Monoclinic Cu2CdSiS4 from first principles

This crystal was derived from Cu2ZnSiS4 (Pc) by replacing Zn by Cd.

Method
The geometry is from HSE06 (420 eV cutoff) under symmetry constraints. Values from r2SCAN and the machine-learned potential PET-OMat-S follow a separate relaxation.

Computing times, on virtual CPUs of a shared AMD EPYC server
Method | k-points | One run
HSE06 | 4×3×3 | 2.3 min on 2 CPUs
r2SCAN | 6×4×4 | 2.9 min on 1 CPU
r2SCAN+rVV10 | 6×4×4 | 60 s on 2 CPUs
HSE12s | 4×3×3 | 1.9 min on 2 CPUs
PET-OMat-S | n/a | under 1 s on 1 CPU
One run is the wall time to compute the 16-atom cell from scratch, at fixed geometry with those k-points, plus any analysis of its bands, orbitals and charges, which differs between methods. Semilocal runs correct the energies, forces and stresses of HSE06 and HSE12s for a coarse k-mesh, and a single run's time leaves them out.

The formation energy's elemental references include the S8 molecule. The HSE06 k-mesh is coarse, which can put its gap about 0.05 eV off.

Structure
Monoclinic, Pc (No. 7), with a = 6.285 Å, b = 6.605 Å, c = 9.803 Å, β = 129.7°
Si 2a (0.507, 0.172, 0.003)
S 2a (0.152, 0.167, 0.987), 2a (0.832, 0.335, 0.239), 2a (0.651, 0.126, 0.519), 2a (0.393, 0.691, 0.266)
Cu 2a (0.005, 0.149, 0.502), 2a (0.744, 0.678, 0.249)
Cd 2a (0.253, 0.327, 0.257)

Cd has 4 S at 2.52 to 2.54 Å; Si has 4 S at 2.13 to 2.15 Å; Cu has 4 S at 2.32 to 2.40 Å.

Properties
Property | Method and value
Band gap (eV) | HSE06 gives 2.54, r2SCAN gives 1.62
Formation energy (eV/atom) | HSE06 gives −0.656, r2SCAN gives −0.649, PET-OMat-S gives −0.509
Volume per atom (Å³) | HSE06 gives 19.56, r2SCAN gives 19.17, PET-OMat-S gives 19.59
Bulk modulus (GPa) | PET-OMat-S gives 71
Harmonic-mean electron mass (m_e) | r2SCAN gives 0.213
Harmonic-mean hole mass (m_e) | r2SCAN gives 0.73

In HSE06 the gap is direct.

Experiment
A sample of this composition has been made, with a cell that fits Pmn21 (Treece et al., 2023).

Stability
At 0 K, HSE06 finds no imaginary vibration at the zone centre.